Relaxed structures: Ca2MgPt4Ge3

In Ca2MgPt4Ge3, every Mg atom was replaced by Li or Cd. Each began in the structure of Ca2MgPt4Ge3, and the atoms and the lattice relaxed within its symmetry.

Ca2MgPt4Ge3 (P-4m2), relaxed in LDA (VASP):
{"group": "P-4m2", "cell": {"a": 4.062, "c": 10.98}, "sites": [["Ca", "2g", 0, 0.5, 0.2546], ["Ge", "1b", 0.5, 0.5, 0], ["Ge", "2g", 0, 0.5, 0.6356], ["Mg", "1a", 0, 0, 0], ["Pt", "1c", 0.5, 0.5, 0.5], ["Pt", "1d", 0, 0, 0.5], ["Pt", "2g", 0, 0.5, 0.8552]]}

Ca2MgPt4Ge3 (P-4m2), relaxed in revTPSS (VASP):
{"group": "P-4m2", "cell": {"a": 4.139, "c": 10.897}, "sites": [["Ca", "2g", 0, 0.5, 0.2557], ["Ge", "1b", 0.5, 0.5, 0], ["Ge", "2g", 0, 0.5, 0.6332], ["Mg", "1a", 0, 0, 0], ["Pt", "1c", 0.5, 0.5, 0.5], ["Pt", "1d", 0, 0, 0.5], ["Pt", "2g", 0, 0.5, 0.8558]]}

Ca2MgPt4Ge3 (P-4m2), relaxed in MS-B86bl (VASP):
{"group": "P-4m2", "cell": {"a": 4.216, "c": 10.683}, "sites": [["Ca", "2g", 0, 0.5, 0.2553], ["Ge", "1b", 0.5, 0.5, 0], ["Ge", "2g", 0, 0.5, 0.6308], ["Mg", "1a", 0, 0, 0], ["Pt", "1c", 0.5, 0.5, 0.5], ["Pt", "1d", 0, 0, 0.5], ["Pt", "2g", 0, 0.5, 0.8578]]}

Ca2MgPt4Ge3 (P-4m2), relaxed in HISS (our DFT code):
{"group": "P-4m2", "cell": {"a": 4.201, "c": 10.646}, "sites": [["Ca", "2g", 0, 0.5, 0.2548], ["Ge", "1b", 0.5, 0.5, 0], ["Ge", "2g", 0, 0.5, 0.6299], ["Mg", "1a", 0, 0, 0], ["Pt", "1c", 0.5, 0.5, 0.5], ["Pt", "1d", 0, 0, 0.5], ["Pt", "2g", 0, 0.5, 0.8571]]}

Ca2MgPt4Ge3 (P-4m2), relaxed in HSE06 (our DFT code):
{"group": "P-4m2", "cell": {"a": 4.26, "c": 10.502}, "sites": [["Ca", "2g", 0, 0.5, 0.2554], ["Ge", "1b", 0.5, 0.5, 0], ["Ge", "2g", 0, 0.5, 0.6276], ["Mg", "1a", 0, 0, 0], ["Pt", "1c", 0.5, 0.5, 0.5], ["Pt", "1d", 0, 0, 0.5], ["Pt", "2g", 0, 0.5, 0.8588]]}

Ca2LiPt4Ge3 (P-4m2), relaxed in PBEsol (our DFT code) (doubtful: two programs disagree under PBEsol):
{"group": "P-4m2", "cell": {"a": 4.124, "c": 10.578}, "sites": [["Ca", "2g", 0, 0.5, 0.2455], ["Ge", "1b", 0.5, 0.5, 0], ["Ge", "2g", 0, 0.5, 0.6364], ["Li", "1a", 0, 0, 0], ["Pt", "1c", 0.5, 0.5, 0.5], ["Pt", "1d", 0, 0, 0.5], ["Pt", "2g", 0, 0.5, 0.8646]]}

Ca2LiPt4Ge3 (P-4m2), relaxed in MS-B86bl (VASP):
{"group": "P-4m2", "cell": {"a": 4.201, "c": 10.43}, "sites": [["Ca", "2g", 0, 0.5, 0.2465], ["Ge", "1b", 0.5, 0.5, 0], ["Ge", "2g", 0, 0.5, 0.6333], ["Li", "1a", 0, 0, 0], ["Pt", "1c", 0.5, 0.5, 0.5], ["Pt", "1d", 0, 0, 0.5], ["Pt", "2g", 0, 0.5, 0.8659]]}

Ca2CdPt4Ge3 (P-4m2), relaxed in PBEsol (our DFT code) (doubtful: two programs disagree under PBEsol):
{"group": "P-4m2", "cell": {"a": 4.216, "c": 10.714}, "sites": [["Ca", "2g", 0, 0.5, 0.2536], ["Cd", "1a", 0, 0, 0], ["Ge", "1b", 0.5, 0.5, 0], ["Ge", "2g", 0, 0.5, 0.6272], ["Pt", "1c", 0.5, 0.5, 0.5], ["Pt", "1d", 0, 0, 0.5], ["Pt", "2g", 0, 0.5, 0.8503]]}

Ca2CdPt4Ge3 (P-4m2), relaxed in LDA (VASP):
{"group": "P-4m2", "cell": {"a": 4.14, "c": 10.856}, "sites": [["Ca", "2g", 0, 0.5, 0.2527], ["Cd", "1a", 0, 0, 0], ["Ge", "1b", 0.5, 0.5, 0], ["Ge", "2g", 0, 0.5, 0.6298], ["Pt", "1c", 0.5, 0.5, 0.5], ["Pt", "1d", 0, 0, 0.5], ["Pt", "2g", 0, 0.5, 0.8488]]}

Ca2CdPt4Ge3 (P-4m2), relaxed in revTPSS (VASP):
{"group": "P-4m2", "cell": {"a": 4.198, "c": 10.854}, "sites": [["Ca", "2g", 0, 0.5, 0.2544], ["Cd", "1a", 0, 0, 0], ["Ge", "1b", 0.5, 0.5, 0], ["Ge", "2g", 0, 0.5, 0.6279], ["Pt", "1c", 0.5, 0.5, 0.5], ["Pt", "1d", 0, 0, 0.5], ["Pt", "2g", 0, 0.5, 0.8486]]}

Ca2CdPt4Ge3 (P-4m2), relaxed in MS-B86bl (VASP):
{"group": "P-4m2", "cell": {"a": 4.277, "c": 10.62}, "sites": [["Ca", "2g", 0, 0.5, 0.2543], ["Cd", "1a", 0, 0, 0], ["Ge", "1b", 0.5, 0.5, 0], ["Ge", "2g", 0, 0.5, 0.6239], ["Pt", "1c", 0.5, 0.5, 0.5], ["Pt", "1d", 0, 0, 0.5], ["Pt", "2g", 0, 0.5, 0.8501]]}

Ca2CdPt4Ge3 (P-4m2), relaxed in HISS (our DFT code):
{"group": "P-4m2", "cell": {"a": 4.284, "c": 10.542}, "sites": [["Ca", "2g", 0, 0.5, 0.2534], ["Cd", "1a", 0, 0, 0], ["Ge", "1b", 0.5, 0.5, 0], ["Ge", "2g", 0, 0.5, 0.623], ["Pt", "1c", 0.5, 0.5, 0.5], ["Pt", "1d", 0, 0, 0.5], ["Pt", "2g", 0, 0.5, 0.8495]]}

Ca2CdPt4Ge3 (P-4m2), relaxed in HSE06 (our DFT code):
{"group": "P-4m2", "cell": {"a": 4.299, "c": 10.559}, "sites": [["Ca", "2g", 0, 0.5, 0.2539], ["Cd", "1a", 0, 0, 0], ["Ge", "1b", 0.5, 0.5, 0], ["Ge", "2g", 0, 0.5, 0.6231], ["Pt", "1c", 0.5, 0.5, 0.5], ["Pt", "1d", 0, 0, 0.5], ["Pt", "2g", 0, 0.5, 0.8502]]}

Ca2CdPt4Ge3 (P-4m2), relaxed in rev-vdW-DF2 (CP2K):
{"group": "P-4m2", "cell": {"a": 4.25, "c": 10.948}, "sites": [["Ca", "2g", 0, 0.5, 0.2547], ["Cd", "1a", 0, 0, 0], ["Ge", "1b", 0.5, 0.5, 0], ["Ge", "2g", 0, 0.5, 0.6274], ["Pt", "1c", 0.5, 0.5, 0.5], ["Pt", "1d", 0, 0, 0.5], ["Pt", "2g", 0, 0.5, 0.8481]]}
